Relaxed structures: CaTlBr3

In a sheet of CaTlBr3, one Ca atom in 6 was replaced by Na or In. All runs used one cell of 30 atoms, in which the atoms and the in-plane lattice relaxed.

A sheet of CaTlBr3, relaxed in HSE06:
30
Lattice="12.9636 0 0 0 12.0533 0 0 0 17.3312" pbc="T T F"
Tl 3.241 3.349 6.601
Tl 7.562 3.349 6.601
Tl 11.883 3.349 6.601
Br 1.08 6.067 6.639
Br 5.402 6.067 6.639
Br 9.723 6.067 6.639
Br 3.241 9.726 7.253
Br 7.562 9.726 7.253
Br 11.883 9.726 7.253
Br 1.08 1.297 7.755
Br 5.402 1.297 7.755
Br 9.723 1.297 7.755
Ca 3.241 7.029 8.364
Ca 7.562 7.029 8.364
Ca 11.883 7.029 8.364
Ca 1.08 10.707 8.968
Ca 5.402 10.707 8.968
Ca 9.723 10.707 8.968
Br 3.241 4.385 9.576
Br 7.562 4.385 9.576
Br 11.883 4.385 9.576
Br 1.08 8.01 10.079
Br 5.402 8.01 10.079
Br 9.723 8.01 10.079
Tl 1.08 2.333 10.73
Tl 5.402 2.333 10.73
Tl 9.723 2.333 10.73
Br 3.241 11.668 10.692
Br 7.562 11.668 10.692
Br 11.883 11.668 10.692

A sheet of CaTlBr3, relaxed in PBEsol:
30
Lattice="12.6543 0 0 0 11.83 0 0 0 17.3312" pbc="T T F"
Tl 3.164 3.333 6.642
Tl 7.382 3.333 6.642
Tl 11.6 3.333 6.642
Br 1.055 5.947 6.658
Br 5.273 5.947 6.658
Br 9.491 5.947 6.658
Br 3.164 9.538 7.233
Br 7.382 9.538 7.233
Br 11.6 9.538 7.233
Br 1.055 1.287 7.756
Br 5.273 1.287 7.756
Br 9.491 1.287 7.756
Ca 3.164 6.898 8.386
Ca 7.382 6.898 8.386
Ca 11.6 6.898 8.386
Ca 1.055 10.509 8.945
Ca 5.273 10.509 8.945
Ca 9.491 10.509 8.945
Br 3.164 4.29 9.576
Br 7.382 4.29 9.576
Br 11.6 4.29 9.576
Br 1.055 7.869 10.099
Br 5.273 7.869 10.099
Br 9.491 7.869 10.099
Tl 1.055 2.244 10.69
Tl 5.273 2.244 10.69
Tl 9.491 2.244 10.69
Br 3.164 11.46 10.673
Br 7.382 11.46 10.673
Br 11.6 11.46 10.673

A sheet of CaTlBr3, relaxed in r2SCAN:
30
Lattice="12.8133 0 0 0 11.971 0 0 0 17.3312" pbc="T T F"
Tl 3.203 3.341 6.584
Tl 7.474 3.341 6.584
Tl 11.746 3.341 6.584
Br 1.068 6.031 6.622
Br 5.339 6.031 6.622
Br 9.61 6.031 6.622
Br 3.203 9.664 7.236
Br 7.474 9.664 7.236
Br 11.746 9.664 7.236
Br 1.068 1.303 7.783
Br 5.339 1.303 7.783
Br 9.61 1.303 7.783
Ca 3.203 6.98 8.364
Ca 7.474 6.98 8.364
Ca 11.746 6.98 8.364
Ca 1.068 10.635 8.968
Ca 5.339 10.635 8.968
Ca 9.61 10.635 8.968
Br 3.203 4.34 9.548
Br 7.474 4.34 9.548
Br 11.746 4.34 9.548
Br 1.068 7.951 10.095
Br 5.339 7.951 10.095
Br 9.61 7.951 10.095
Tl 1.068 2.302 10.747
Tl 5.339 2.302 10.747
Tl 9.61 2.302 10.747
Br 3.203 11.583 10.709
Br 7.474 11.583 10.709
Br 11.746 11.583 10.709

Na substituting for Ca in a sheet of CaTlBr3, 1 in 6, spin-polarized, relaxed in HSE06:
30
Lattice="12.9324 0 0 0 11.9444 0 0 0 17.3312" pbc="T T F"
Tl 3.331 3.394 6.436
Tl 11.757 3.394 6.436
Tl 7.544 3.341 6.691
Br 1.078 5.959 6.68
Br 5.389 6.002 6.777
Br 9.699 6.002 6.777
Br 1.078 1.202 7.247
Br 3.341 9.572 7.259
Br 11.747 9.572 7.259
Br 7.544 9.667 7.333
Br 5.373 1.353 7.827
Br 9.714 1.353 7.827
Ca 3.196 6.98 8.462
Ca 7.544 7.016 8.505
Ca 11.892 6.98 8.462
Na 1.078 10.428 8.845
Ca 5.344 10.649 8.988
Ca 9.744 10.649 8.988
Br 3.112 4.161 9.579
Br 11.976 4.161 9.579
Br 7.544 4.387 9.685
Tl 1.078 1.993 9.91
Br 1.078 7.828 10.182
Br 5.355 7.977 10.198
Br 9.733 7.977 10.198
Br 7.544 11.578 10.735
Br 3.108 11.866 10.67
Br 11.98 11.866 10.67
Tl 5.412 2.325 10.882
Tl 9.676 2.325 10.882

Na substituting for Ca in a sheet of CaTlBr3, 1 in 6, spin-polarized, relaxed in PBEsol:
30
Lattice="12.6257 0 0 0 11.7524 0 0 0 17.3312" pbc="T T F"
Tl 3.245 3.358 6.501
Tl 11.485 3.358 6.501
Tl 7.365 3.342 6.723
Br 1.052 5.838 6.706
Br 5.269 5.911 6.78
Br 9.461 5.911 6.78
Br 1.052 1.169 7.231
Br 3.266 9.409 7.227
Br 11.463 9.409 7.227
Br 7.365 9.519 7.318
Br 5.252 1.343 7.849
Br 9.478 1.343 7.849
Ca 3.124 6.874 8.469
Ca 7.365 6.915 8.511
Ca 11.606 6.874 8.469
Na 1.052 10.282 8.828
Ca 5.209 10.474 8.975
Ca 9.521 10.474 8.975
Br 3.09 4.11 9.572
Br 11.64 4.11 9.572
Br 7.365 4.312 9.665
Tl 1.052 1.981 9.9
Br 1.052 7.714 10.191
Br 5.226 7.855 10.208
Br 9.504 7.855 10.208
Br 7.365 11.379 10.727
Br 3.049 11.645 10.668
Br 11.681 11.645 10.668
Tl 5.318 2.231 10.834
Tl 9.412 2.231 10.834

Na substituting for Ca in a sheet of CaTlBr3, 1 in 6, spin-polarized, relaxed in r2SCAN:
30
Lattice="12.7881 0 0 0 11.87 0 0 0 17.3312" pbc="T T F"
Tl 3.289 3.368 6.442
Tl 11.631 3.368 6.442
Tl 7.46 3.338 6.651
Br 1.066 5.914 6.673
Br 5.33 5.975 6.751
Br 9.59 5.975 6.751
Br 3.291 9.522 7.237
Br 11.628 9.522 7.237
Br 1.066 1.184 7.297
Br 7.46 9.617 7.312
Br 5.322 1.357 7.854
Br 9.597 1.357 7.854
Ca 3.16 6.945 8.454
Ca 11.759 6.945 8.454
Ca 7.46 6.975 8.49
Na 1.066 10.388 8.858
Ca 5.278 10.58 8.985
Ca 9.641 10.58 8.985
Br 3.117 4.151 9.562
Br 11.803 4.151 9.562
Br 7.46 4.343 9.638
Tl 1.066 2.003 9.966
Br 1.066 7.794 10.19
Br 5.297 7.922 10.205
Br 9.623 7.922 10.205
Br 3.087 11.752 10.692
Br 11.832 11.752 10.692
Br 7.46 11.489 10.75
Tl 5.376 2.287 10.89
Tl 9.543 2.287 10.89

In substituting for Ca in a sheet of CaTlBr3, 1 in 6, spin-polarized, relaxed in HSE06:
30
Lattice="12.9651 0 0 0 12.0414 0 0 0 17.3312" pbc="T T F"
Tl 3.226 3.347 6.601
Tl 7.563 3.349 6.598
Tl 11.9 3.347 6.601
Br 1.08 6.075 6.643
Br 5.398 6.068 6.639
Br 9.728 6.068 6.639
Br 7.563 9.719 7.243
Br 3.232 9.718 7.252
Br 11.894 9.718 7.252
Br 1.08 1.272 7.72
Br 5.398 1.302 7.751
Br 9.728 1.302 7.751
Ca 3.242 7.022 8.369
Ca 7.563 7.024 8.36
Ca 11.884 7.022 8.369
In 1.08 10.69 8.999
Ca 5.403 10.7 8.958
Ca 9.723 10.7 8.958
Br 3.233 4.376 9.576
Br 7.563 4.383 9.572
Br 11.893 4.376 9.576
Br 1.08 7.994 10.105
Br 5.404 8.007 10.077
Br 9.722 8.007 10.077
Tl 1.08 2.289 10.703
Tl 5.403 2.329 10.732
Tl 9.723 2.329 10.732
Br 3.27 11.663 10.715
Br 7.563 11.659 10.684
Br 11.856 11.663 10.715

In substituting for Ca in a sheet of CaTlBr3, 1 in 6, spin-polarized, relaxed in PBEsol:
30
Lattice="12.6594 0 0 0 11.8238 0 0 0 17.3312" pbc="T T F"
Tl 3.145 3.335 6.647
Tl 7.385 3.336 6.639
Tl 11.624 3.335 6.647
Br 5.268 5.948 6.658
Br 9.501 5.948 6.658
Br 1.055 5.96 6.664
Br 3.156 9.531 7.232
Br 7.385 9.536 7.218
Br 11.613 9.531 7.232
Br 1.055 1.256 7.713
Br 5.27 1.295 7.75
Br 9.499 1.295 7.75
Ca 3.166 6.892 8.396
Ca 7.385 6.897 8.379
Ca 11.603 6.892 8.396
Ca 5.277 10.509 8.93
Ca 9.492 10.509 8.93
In 1.055 10.498 8.983
Br 3.157 4.282 9.58
Br 7.385 4.293 9.569
Br 11.612 4.282 9.58
Br 1.055 7.845 10.131
Br 5.279 7.873 10.095
Br 9.49 7.873 10.095
Tl 1.055 2.203 10.653
Tl 5.281 2.239 10.691
Tl 9.489 2.239 10.691
Br 3.206 11.467 10.699
Br 7.385 11.455 10.661
Br 11.563 11.467 10.699

In substituting for Ca in a sheet of CaTlBr3, 1 in 6, spin-polarized, relaxed in r2SCAN:
30
Lattice="12.8173 0 0 0 11.9634 0 0 0 17.3312" pbc="T T F"
Tl 3.19 3.343 6.584
Tl 7.477 3.341 6.581
Tl 11.764 3.343 6.584
Br 1.068 6.042 6.628
Br 5.336 6.033 6.624
Br 9.618 6.033 6.624
Br 3.197 9.657 7.233
Br 7.477 9.66 7.225
Br 11.757 9.657 7.233
Br 1.068 1.277 7.745
Br 5.335 1.308 7.777
Br 9.618 1.308 7.777
Ca 3.205 6.975 8.373
Ca 7.477 6.978 8.36
Ca 11.749 6.975 8.373
In 1.068 10.622 8.997
Ca 5.342 10.633 8.956
Ca 9.612 10.633 8.956
Br 7.477 4.342 9.545
Br 3.197 4.334 9.552
Br 11.757 4.334 9.552
Br 1.068 7.932 10.124
Br 5.343 7.953 10.093
Br 9.611 7.953 10.093
Tl 1.068 2.259 10.718
Tl 5.344 2.301 10.749
Tl 9.61 2.301 10.749
Br 3.237 11.581 10.733
Br 7.477 11.578 10.698
Br 11.717 11.581 10.733
